Relaxed structures: HfO2

One point defect at a time was put into HfO2: O vacancy (4-fold site); Hf vacancy. The perfect cell has 24 atoms. Its lattice was held, and the atoms relaxed.

A neutral O vacancy (4-fold site) in HfO2 (Pca21), 24-atom cell, relaxed in PBEsol (VASP):
23
Lattice="0 4.998 5.0211 0 -4.998 5.0211 5.2048 -4.998 0" pbc="T T T"
O 4.525 -5.389 1.885
O 3.824 -2.702 2.468
O 1.188 -2.31 2.466
Hf 5.018 -6.335 3.709
Hf 2.417 -3.655 3.743
Hf 5.017 -1.343 3.753
O 3.3 -5.343 4.437
O 0.698 -4.651 4.43
O 3.288 -0.368 4.401
O 0.677 0.393 4.367
O 3.982 -7.721 4.919
O 3.968 -2.703 5.045
O 1.365 -2.294 4.98
O 1.39 2.708 4.976
Hf 2.773 -6.328 6.231
Hf 0.175 -3.662 6.236
Hf 0.203 1.317 6.219
Hf 2.763 -1.352 6.275
O 4.512 -5.338 6.949
O 1.939 -4.617 6.904
O 1.93 0.365 6.942
O 1.229 -2.294 7.488
Hf 2.451 -3.648 8.736

A neutral Hf vacancy in HfO2 (Pca21), 24-atom cell, spin-polarized, relaxed in PBEsol (VASP):
23
Lattice="0 4.998 5.0211 0 -4.998 5.0211 5.2048 -4.998 0" pbc="T T T"
Hf 2.711 -1.433 1.218
O 4.627 -5.525 2.03
O 1.171 -2.178 2.5
O 3.686 -2.605 2.595
Hf 4.983 -1.441 3.635
Hf 2.444 -3.621 3.795
Hf 2.363 1.368 3.78
Hf 5.02 -6.409 3.937
O 3.212 -5.372 4.392
O 3.393 -0.319 4.472
O 0.706 0.339 4.49
O 3.794 -7.709 4.987
O 1.429 -2.267 4.988
O 1.229 2.745 5.02
O 3.974 -2.757 5.063
Hf 2.808 -1.415 6.269
Hf 0.17 1.314 6.361
O 4.505 -5.489 6.695
O 2.057 0.455 6.857
O 2.152 -4.624 6.981
O 3.87 -2.742 7.533
O 1.395 -2.12 7.597
O 0.582 0.487 8.592
